Magnetic moments of Sr3BiCoO6 (R-3c)

The starting structure is that of Sr3InRhO6 (R-3c), with Rh replaced by Co, and In replaced by Bi.

Method
VASP relaxed the atoms and the lattice in PBE+U, with PBE PAW potentials (O, Co, Sr_sv, Bi), a 520 eV cutoff, Gaussian smearing of 0.05 eV, U = 3.32 eV on Co d and 3×3×3 k-points along the computed cell's own vectors. r2SCAN was run once at that geometry, with no U, from the same starting spins. The spins are collinear and spin–orbit coupling is left out, so no moment has an orbital part. An atom's moment is the part within a sphere round it, so the atoms' moments needn't add up to the cell's.

Computing times, on virtual CPUs of a shared server
Method | k-points | Work | Runs | Total CPU time
PBE+U (VASP) | 3×3×3 | 1 cell of 22 atoms, relaxed | 17 | 6.8 h
r2SCAN (VASP) | 3×3×3 | 1 cell of 22 atoms, fixed geometry | 1 | 18 min
A total includes any relaxation, mostly from another method's geometry, and further runs for band edges, spin states, other properties or references, whose cells and meshes can differ.

The PBE+U formation energy is against the pure elements, each relaxed by the same method but with no U on Co. It includes the fitted corrections of Wang et al. (2021) that the Materials Project uses: −0.687 eV for each O and −1.638 eV for each Co. In a test on known compounds, such values lay typically 0.05 eV per atom from measured enthalpies, and over 0.18 in one case of ten. It doesn't show whether the crystal is stable against other compounds.

Results
Net spin moment of the 22-atom cell: PBE+U gives 0.00 μB, r2SCAN gives 0.01 μB
Formation energy: PBE+U gives −2.392 eV/atom
Volume: PBE+U gives 14.52 Å³ per atom

In PBE+U the state given has no atom with a moment of 0.1 μB or more, and a gap at the computed k-points. Its spins started with sizes of 0.6 μB on Co. The crystal was first relaxed from a start with parallel spins, and one other pattern of signs was then tried at that geometry. That ended with much the same moments as the first. An order that wasn't tried may lie lower. The same was done from high starting moments on Co, which ended 15 meV per atom higher, with up to 2.7 μB on Co. The relaxation kept the symmetry of the atoms and their starting spins. Any distortions of under 0.02 Å were then averaged out.

Structure
The crystal is trigonal (R-3c). Its 22-atom cell in extended XYZ format, in Å:
22
Lattice="4.8722 2.813 3.8848 -4.8722 2.813 3.8848 0 -5.626 3.8848" pbc="T T T"
O -4.237 -1.317 6.595
O -0.978 -4.328 5.06
O 0.636 -1.496 7.002
O -1.613 0.197 7.002
O 0.978 1.298 7.002
O 0.978 4.328 6.595
O 1.613 -0.197 4.652
O 4.237 1.317 5.06
O -0.636 1.496 4.652
O -0.978 -1.298 4.652
O 3.259 -3.01 6.595
O -3.259 3.01 5.06
Co 0 0 5.827
Co 0 0 0
Sr -1.795 -2.516 6.798
Sr -1.282 2.813 6.798
Sr -3.077 0.297 4.856
Sr 1.282 -2.813 4.856
Sr 1.795 2.516 4.856
Sr 3.077 -0.297 6.798
Bi 0 0 2.914
Bi 0 0 8.741

Spin moments in μB, in the same order of atoms:
PBE+U: 0.00 0.00 0.00 0.00 0.00 0.00 0.00 0.00 0.00 0.00 0.00 0.00 0.00 0.00 0.00 0.00 0.00 0.00 0.00 0.00 0.00 0.00
r2SCAN: 0.00 0.00 0.00 0.00 0.00 0.00 0.00 0.00 0.00 0.00 0.00 0.00 0.00 0.00 0.00 0.00 0.00 0.00 0.00 0.00 0.00 0.00